Relaxed structures: Ni7GeSb2P2

In Ni7GeSb2P2, one Ge atom in 4 was replaced by Al, As or In. All runs used one cell of 48 atoms, in which the atoms and the lattice relaxed.

Ni7GeSb2P2 (I4/mmm), relaxed in r2SCAN:
{"group": "I4/mmm", "cell": {"a": 3.571, "c": 27.196}, "sites": [["Ge", "2b", 0, 0, 0.5], ["Ni", "2a", 0, 0, 0], ["Ni", "4e", 0, 0, 0.1925], ["Ni", "8g", 0, 0.5, 0.0654], ["P", "4e", 0, 0, 0.1123], ["Sb", "4e", 0, 0, 0.2893]]}

Ni7GeSb2P2 (started in I4/mmm), relaxed in PBEsol (doubtful: it relaxed to a cell whose proportions differ from the given one's by over 8%):
{"group": "Fmmm", "cell": {"a": 5.022, "b": 5.022, "c": 27.115}, "sites": [["Ge", "4b", 0, 0, 0.5], ["Ni", "4a", 0, 0, 0], ["Ni", "8i", 0, 0, 0.1927], ["Ni", "16j", 0.25, 0.25, 0.0657], ["P", "8i", 0, 0, 0.113], ["Sb", "8i", 0, 0, 0.2895]]}

Ni7GeSb2P2 (I4/mmm), relaxed in HSE06:
{"group": "I4/mmm", "cell": {"a": 3.548, "c": 27.313}, "sites": [["Ge", "2b", 0, 0, 0.5], ["Ni", "2a", 0, 0, 0], ["Ni", "4e", 0, 0, 0.1926], ["Ni", "8g", 0, 0.5, 0.0662], ["P", "4e", 0, 0, 0.1126], ["Sb", "4e", 0, 0, 0.2885]]}

Al substituting for Ge in Ni7GeSb2P2 (I4/mmm), 1 in 4, relaxed in r2SCAN:
{"group": "C2/m", "cell": {"a": 10.094, "b": 10.095, "c": 13.835, "beta": 100.51}, "sites": [["Al", "2b", 0, 0.5, 0], ["Ge", "2a", 0, 0, 0], ["Ge", "4e", 0.25, 0.25, 0], ["Ni", "4g", 0, 0.2488, 0], ["Ni", "4i", 0.1536, 0.5, 0.6151], ["Ni", "4i", 0.154, 0, 0.615], ["Ni", "4i", 0.2488, 0, 0], ["Ni", "8j", 0.092, 0.1248, 0.8687], ["Ni", "8j", 0.0925, 0.3749, 0.8696], ["Ni", "8j", 0.0962, 0.2502, 0.3849], ["Ni", "8j", 0.1576, 0.1248, 0.1313], ["Ni", "8j", 0.1577, 0.3749, 0.1304], ["P", "4i", 0.1935, 0.5, 0.7756], ["P", "4i", 0.1943, 0, 0.7755], ["P", "8j", 0.0561, 0.2504, 0.2244], ["Sb", "4i", 0.1053, 0, 0.4211], ["Sb", "4i", 0.1053, 0.5, 0.4213], ["Sb", "8j", 0.1447, 0.25, 0.5787]]}

Al substituting for Ge in Ni7GeSb2P2 (I4/mmm), 1 in 4, relaxed in PBEsol (doubtful: it relaxed to a cell whose proportions differ from the given one's by over 8%):
{"group": "C2/m", "cell": {"a": 10.039, "b": 10.04, "c": 13.792, "beta": 100.49}, "sites": [["Al", "2b", 0, 0.5, 0], ["Ge", "2a", 0, 0, 0], ["Ge", "4e", 0.25, 0.25, 0], ["Ni", "4g", 0, 0.2487, 0], ["Ni", "4i", 0.1534, 0.5, 0.6147], ["Ni", "4i", 0.1539, 0, 0.6145], ["Ni", "4i", 0.2486, 0, 0], ["Ni", "8j", 0.0918, 0.1248, 0.868], ["Ni", "8j", 0.0924, 0.3748, 0.869], ["Ni", "8j", 0.0963, 0.2502, 0.3854], ["Ni", "8j", 0.1578, 0.1248, 0.1319], ["Ni", "8j", 0.158, 0.3748, 0.131], ["P", "4i", 0.1931, 0.5, 0.7743], ["P", "4i", 0.194, 0, 0.7742], ["P", "8j", 0.0565, 0.2505, 0.2258], ["Sb", "4i", 0.1052, 0, 0.4208], ["Sb", "4i", 0.1053, 0.5, 0.421], ["Sb", "8j", 0.1447, 0.25, 0.579]]}

Al substituting for Ge in Ni7GeSb2P2 (I4/mmm), 1 in 4, relaxed in HSE06:
{"group": "C2/m", "cell": {"a": 10.032, "b": 10.033, "c": 13.878, "beta": 100.41}, "sites": [["Al", "2b", 0, 0.5, 0], ["Ge", "2a", 0, 0, 0], ["Ge", "4e", 0.25, 0.25, 0], ["Ni", "4g", 0, 0.2482, 0], ["Ni", "4i", 0.1535, 0.5, 0.6149], ["Ni", "4i", 0.1539, 0, 0.6147], ["Ni", "4i", 0.2482, 0, 0], ["Ni", "8j", 0.0916, 0.1248, 0.8671], ["Ni", "8j", 0.0921, 0.3749, 0.8683], ["Ni", "8j", 0.0963, 0.2503, 0.3852], ["Ni", "8j", 0.158, 0.375, 0.1318], ["Ni", "8j", 0.158, 0.1248, 0.1328], ["P", "4i", 0.1933, 0.5, 0.7751], ["P", "4i", 0.1942, 0, 0.775], ["P", "8j", 0.0562, 0.2505, 0.225], ["Sb", "4i", 0.1056, 0, 0.4224], ["Sb", "4i", 0.1057, 0.5, 0.4228], ["Sb", "8j", 0.1443, 0.25, 0.5773]]}

As substituting for Ge in Ni7GeSb2P2 (I4/mmm), 1 in 4, relaxed in r2SCAN:
{"group": "C2/m", "cell": {"a": 10.109, "b": 10.109, "c": 13.83, "beta": 100.53}, "sites": [["As", "2b", 0, 0.5, 0], ["Ge", "2a", 0, 0, 0], ["Ge", "4e", 0.25, 0.25, 0], ["Ni", "4g", 0, 0.2511, 0], ["Ni", "4i", 0.1535, 0, 0.615], ["Ni", "4i", 0.1539, 0.5, 0.6148], ["Ni", "4i", 0.2489, 0.5, 0], ["Ni", "8j", 0.0922, 0.3749, 0.8682], ["Ni", "8j", 0.0925, 0.1251, 0.8696], ["Ni", "8j", 0.0963, 0.2498, 0.3851], ["Ni", "8j", 0.1577, 0.1251, 0.1304], ["Ni", "8j", 0.1581, 0.3749, 0.1317], ["P", "4i", 0.1933, 0, 0.7753], ["P", "4i", 0.1943, 0.5, 0.7752], ["P", "8j", 0.0562, 0.2495, 0.2247], ["Sb", "4i", 0.1053, 0.5, 0.4214], ["Sb", "4i", 0.1055, 0, 0.4218], ["Sb", "8j", 0.1446, 0.25, 0.5785]]}

As substituting for Ge in Ni7GeSb2P2 (I4/mmm), 1 in 4, relaxed in PBEsol (doubtful: it relaxed to a cell whose proportions differ from the given one's by over 8%):
{"group": "C2/m", "cell": {"a": 10.049, "b": 10.049, "c": 13.791, "beta": 100.5}, "sites": [["As", "2b", 0, 0.5, 0], ["Ge", "2a", 0, 0, 0], ["Ge", "4e", 0.25, 0.25, 0], ["Ni", "4g", 0, 0.2513, 0], ["Ni", "4i", 0.1534, 0, 0.6146], ["Ni", "4i", 0.1538, 0.5, 0.6143], ["Ni", "4i", 0.2487, 0.5, 0], ["Ni", "8j", 0.092, 0.375, 0.8676], ["Ni", "8j", 0.0923, 0.1251, 0.8691], ["Ni", "8j", 0.0964, 0.2498, 0.3855], ["Ni", "8j", 0.1578, 0.1251, 0.1309], ["Ni", "8j", 0.1581, 0.3749, 0.1323], ["P", "4i", 0.1929, 0, 0.774], ["P", "4i", 0.1941, 0.5, 0.7738], ["P", "8j", 0.0565, 0.2494, 0.2261], ["Sb", "4i", 0.1052, 0.5, 0.421], ["Sb", "4i", 0.1054, 0, 0.4215], ["Sb", "8j", 0.1447, 0.25, 0.5788]]}

As substituting for Ge in Ni7GeSb2P2 (I4/mmm), 1 in 4, relaxed in HSE06:
{"group": "C2/m", "cell": {"a": 10.043, "b": 10.044, "c": 13.871, "beta": 100.43}, "sites": [["As", "2b", 0, 0.5, 0], ["Ge", "2a", 0, 0, 0], ["Ge", "4e", 0.25, 0.25, 0], ["Ni", "4g", 0, 0.2519, 0], ["Ni", "4i", 0.1535, 0, 0.6148], ["Ni", "4i", 0.1539, 0.5, 0.6145], ["Ni", "4i", 0.2481, 0.5, 0], ["Ni", "8j", 0.0916, 0.3751, 0.8667], ["Ni", "8j", 0.0922, 0.1252, 0.8684], ["Ni", "8j", 0.0963, 0.2498, 0.3853], ["Ni", "8j", 0.1581, 0.1251, 0.1317], ["Ni", "8j", 0.1583, 0.375, 0.1333], ["P", "4i", 0.193, 0, 0.7748], ["P", "4i", 0.1943, 0.5, 0.7746], ["P", "8j", 0.0564, 0.2493, 0.2253], ["Sb", "4i", 0.1057, 0.5, 0.4227], ["Sb", "4i", 0.1058, 0, 0.4232], ["Sb", "8j", 0.1443, 0.25, 0.5771]]}

In substituting for Ge in Ni7GeSb2P2 (I4/mmm), 1 in 4, relaxed in r2SCAN:
{"group": "C2/m", "cell": {"a": 10.128, "b": 10.129, "c": 13.896, "beta": 100.5}, "sites": [["Ge", "2a", 0, 0, 0], ["Ge", "4e", 0.25, 0.25, 0], ["In", "2b", 0, 0.5, 0], ["Ni", "4g", 0, 0.2421, 0], ["Ni", "4i", 0.1534, 0.5, 0.6143], ["Ni", "4i", 0.1537, 0, 0.6142], ["Ni", "4i", 0.2421, 0, 0], ["Ni", "8j", 0.0908, 0.1241, 0.867], ["Ni", "8j", 0.095, 0.3714, 0.8656], ["Ni", "8j", 0.0964, 0.2501, 0.3858], ["Ni", "8j", 0.1574, 0.1241, 0.133], ["Ni", "8j", 0.1622, 0.3714, 0.1344], ["P", "4i", 0.1926, 0, 0.774], ["P", "4i", 0.1944, 0.5, 0.7741], ["P", "8j", 0.0565, 0.2491, 0.226], ["Sb", "4i", 0.1054, 0, 0.4214], ["Sb", "4i", 0.1054, 0.5, 0.4215], ["Sb", "8j", 0.1446, 0.25, 0.5784]]}

In substituting for Ge in Ni7GeSb2P2 (I4/mmm), 1 in 4, relaxed in PBEsol (doubtful: it relaxed to a cell whose proportions differ from the given one's by over 8%):
{"group": "C2/m", "cell": {"a": 10.072, "b": 10.073, "c": 13.848, "beta": 100.48}, "sites": [["Ge", "2a", 0, 0, 0], ["Ge", "4e", 0.25, 0.25, 0], ["In", "2b", 0, 0.5, 0], ["Ni", "4g", 0, 0.2423, 0], ["Ni", "4i", 0.1533, 0.5, 0.6139], ["Ni", "4i", 0.1536, 0, 0.6138], ["Ni", "4i", 0.2422, 0, 0], ["Ni", "8j", 0.0907, 0.1241, 0.8665], ["Ni", "8j", 0.0947, 0.3716, 0.8652], ["Ni", "8j", 0.0965, 0.2502, 0.3862], ["Ni", "8j", 0.1575, 0.1241, 0.1335], ["Ni", "8j", 0.1622, 0.3715, 0.1348], ["P", "4i", 0.1923, 0, 0.7728], ["P", "4i", 0.194, 0.5, 0.7728], ["P", "8j", 0.0568, 0.2491, 0.2272], ["Sb", "4i", 0.1053, 0, 0.4211], ["Sb", "4i", 0.1053, 0.5, 0.4212], ["Sb", "8j", 0.1447, 0.25, 0.5787]]}

In substituting for Ge in Ni7GeSb2P2 (I4/mmm), 1 in 4, relaxed in HSE06:
{"group": "C2/m", "cell": {"a": 10.066, "b": 10.067, "c": 13.942, "beta": 100.39}, "sites": [["Ge", "2a", 0, 0, 0], ["Ge", "4e", 0.25, 0.25, 0], ["In", "2b", 0, 0.5, 0], ["Ni", "4g", 0, 0.2411, 0], ["Ni", "4i", 0.1533, 0.5, 0.614], ["Ni", "4i", 0.1536, 0, 0.6138], ["Ni", "4i", 0.2411, 0, 0], ["Ni", "8j", 0.0906, 0.1243, 0.8654], ["Ni", "8j", 0.0941, 0.3719, 0.864], ["Ni", "8j", 0.0965, 0.2502, 0.3861], ["Ni", "8j", 0.1579, 0.1243, 0.1346], ["Ni", "8j", 0.1621, 0.3719, 0.136], ["P", "4i", 0.1922, 0, 0.7734], ["P", "4i", 0.1945, 0.5, 0.7735], ["P", "8j", 0.0566, 0.2489, 0.2266], ["Sb", "4i", 0.1057, 0, 0.4227], ["Sb", "4i", 0.1058, 0.5, 0.4231], ["Sb", "8j", 0.1442, 0.25, 0.577]]}
